Crystal record: Sn3Ge6Se4S2Te3 (Cm)

Sn3Ge6Se4S2Te3 was built from SnGe2Se2Te (P3m1; itself made from GeSe by substitution) by replacing 33.3% of the Se by S in an ordered pattern.

How was it computed?
We optimised the atoms and lattice with plane-wave PBE in VASP, keeping the symmetry. We then ran the hybrid HSE06 (VASP) on the result. For comparison we relaxed it with the machine-learned potential PET-OMAD-S.

Computing times, on virtual CPUs of a shared server
Method | k-points | One run
PBE (VASP) | 3×3×2 | not given
GLLB-SC (GPAW) | 3×3×2 | 2.4 min on 2 CPUs
HSE06 (VASP) | 2×2×1 | not given
PET-OMAD-S | n/a | under 1 s on 1 CPU
One run is the wall time to compute the 18-atom cell from scratch, at fixed geometry with those k-points, plus any analysis of its bands, orbitals and charges, which differs between methods.

Spin-orbit coupling is left out of the properties listed below, though the crystal holds Te. The formation energy's elemental references include the S8 molecule.

What does the calculation predict?
Property | Method and value
Band gap (eV) | PBE gives 0.46, HSE06 gives 0.69
Formation energy (eV/atom) | PBE gives −0.221, PET-OMAD-S gives −0.247
Volume per atom (Å³) | PBE gives 26.36, PET-OMAD-S gives 24.28
Bulk modulus (GPa) | PET-OMAD-S gives 40

In PBE the gap is direct in this ordered cell.

What is known of its stability?
At 0 K, PET-OMAD-S finds no imaginary vibration in a supercell of 72 atoms.

Where are the atoms?
data_Sn3Ge6Se4S2Te3
_symmetry_space_group_name_H-M 'Cm'
_symmetry_Int_Tables_number 8
_cell_length_a 7.141
_cell_length_b 12.354
_cell_length_c 10.756
_cell_angle_alpha 90
_cell_angle_beta 90.05
_cell_angle_gamma 90
loop_
_atom_site_label
_atom_site_fract_x
_atom_site_fract_y
_atom_site_fract_z
Ge1 0.0191 0 0.9748
Ge2 0.4923 0.1624 0.9751
Ge3 0.1651 0.1684 0.6743
Ge4 0.6699 0 0.671
Se1 0.1665 0.1663 0.1591
S1 0.6644 0 0.1701
S2 0.3299 0 0.8646
Se2 0.3354 0.3311 0.8559
Sn1 0.3417 0 0.3012
Sn2 0.3283 0.3382 0.3005
Te1 0.9999 0 0.5293
Te2 0.5 0.1673 0.5296